Crystal record: Ba3As2Sb (P-62m)

This crystal was derived from Ba3As2P (P-62m) by replacing P by Sb.

r2SCAN: meta-GGA DFT (VASP), gave the structure
HSE06: hybrid DFT (VASP), at the r2SCAN geometry
PBEsol: plane-wave DFT (VASP), relaxed for itself
PET-OMat-S+D3(BJ): machine-learned potential, relaxed for itself

Computing times, on virtual CPUs of a shared AMD EPYC server
Method | k-points | One run
r2SCAN (VASP) | 4×4×4 | 6.4 min on 2 CPUs
PBEsol (VASP) | 4×4×4 | 3.3 min on 2 CPUs
SCAN (VASP) | 4×4×4 | 7.3 min on 2 CPUs
rMS-RPBEl (VASP) | 4×4×4 | 2.6 min on 4 CPUs
B3PW91 (VASP) | 2×2×2 | 2.1 min on 8 CPUs
HSE06 (VASP) | 3×3×3 | 4.8 min on 16 CPUs
PET-OMat-S+D3(BJ) | n/a | under 1 s on 1 CPU
One run is the wall time to compute the 12-atom cell from scratch, at fixed geometry with those k-points, plus any analysis of its bands, orbitals and charges, which differs between methods. Semilocal runs correct the energies, forces and stresses of HSE06 (VASP) for a coarse k-mesh, and a single run's time leaves them out.

Spin-orbit coupling is left out of the properties listed below, though the crystal holds Sb. The HSE06 k-mesh is coarse, which can put its gap about 0.05 eV off.

The crystal is hexagonal (P-62m). Its primitive cell in extended XYZ format, in Å:
12
Lattice="8.972 0 0 -4.486 7.77 0 0 0 6.6925" pbc="T T T"
Sb 0 0 1.932
Sb 0 0 4.76
As 0 5.18 1.295
As 0 5.18 5.398
As 4.486 2.59 1.295
As 4.486 2.59 5.398
Ba 2.92 0 0
Ba 3.026 5.241 0
Ba -1.46 2.529 0
Ba 5.684 0 3.346
Ba 1.644 2.847 3.346
Ba -2.842 4.923 3.346

Ba has 4 As at 3.29 to 3.51 and 2 Sb at 3.50 to 3.58 Å.

Property | r2SCAN | HSE06 | PBEsol | PET-OMat-S+D3(BJ)
Band gap (eV) | 0.44 | 0.75 | 0.13 | n/a
Formation energy (eV/atom) | −1.259 | n/a | −1.032 | −0.977
Volume per atom (Å³) | 38.88 | n/a | 37.18 | 37.92
Bulk modulus (GPa) | 34 | n/a | 35 | 31
Harmonic-mean electron mass (m_e) | 0.285 | n/a | n/a | n/a
Harmonic-mean hole mass (m_e) | 0.69 | n/a | n/a | n/a
Shear modulus (GPa) | 16 | n/a | 15 | 12

In r2SCAN the gap is indirect; the valence edge is mainly Sb p and As p; the conduction edge is mainly As p and As s. The hybrid B3PW91 in the program VASP disagrees on the band gap, giving 1.20 eV.

At 0 K, PBEsol finds no imaginary vibration at the zone centre.